Relaxed structures: CoPtNi

In CoPtNi, one Pt atom in 9 was replaced by Al, Cu or Ir. All runs used one cell of 27 atoms, in which the atoms and the lattice relaxed.

Al substituting for Pt in CoPtNi (P3m1), 1 in 9, spin-polarized, relaxed in PBE:
{"group": "R3m", "cell": {"a": 7.934, "c": 18.923}, "sites": [["Al", "3a", 0, 0, 0.336], ["Co", "9b", 0.1073, 0.5536, 0.5511], ["Co", "9b", 0.1086, 0.2171, 0.217], ["Co", "9b", 0.1108, 0.2216, 0.5515], ["Ni", "9b", 0.2218, 0.4435, 0.4494], ["Ni", "9b", 0.2218, 0.1109, 0.4501], ["Ni", "9b", 0.222, 0.111, 0.115], ["Pt", "3a", 0, 0, 0.6663], ["Pt", "3a", 0, 0, 0.9986], ["Pt", "18c", 0.0047, 0.3381, 0.9994]]}

Cu substituting for Pt in CoPtNi (P3m1), 1 in 9, spin-polarized, relaxed in PBE:
{"group": "R3m", "cell": {"a": 7.923, "c": 18.909}, "sites": [["Co", "9b", 0.1089, 0.5544, 0.2178], ["Co", "9b", 0.1101, 0.2202, 0.8842], ["Co", "9b", 0.1107, 0.2214, 0.2177], ["Cu", "3a", 0, 0, 0.0009], ["Ni", "9b", 0.2216, 0.4432, 0.1161], ["Ni", "9b", 0.2218, 0.4436, 0.7829], ["Ni", "9b", 0.222, 0.111, 0.7824], ["Pt", "3a", 0, 0, 0.3332], ["Pt", "3a", 0, 0, 0.6657], ["Pt", "18c", 0, 0.3299, 0.9995]]}

Ir substituting for Pt in CoPtNi (P3m1), 1 in 9, spin-polarized, relaxed in PBE:
{"group": "R3m", "cell": {"a": 7.953, "c": 18.938}, "sites": [["Co", "9b", 0.1093, 0.2186, 0.218], ["Co", "9b", 0.111, 0.2219, 0.884], ["Co", "9b", 0.111, 0.5555, 0.2177], ["Ir", "3a", 0, 0, 0.3319], ["Ni", "9b", 0.2193, 0.1097, 0.4492], ["Ni", "9b", 0.2219, 0.111, 0.7831], ["Ni", "9b", 0.2221, 0.4442, 0.7828], ["Pt", "3a", 0, 0, 0.6663], ["Pt", "3a", 0, 0, 0.9995], ["Pt", "18c", 0.0018, 0.335, 0.9996]]}
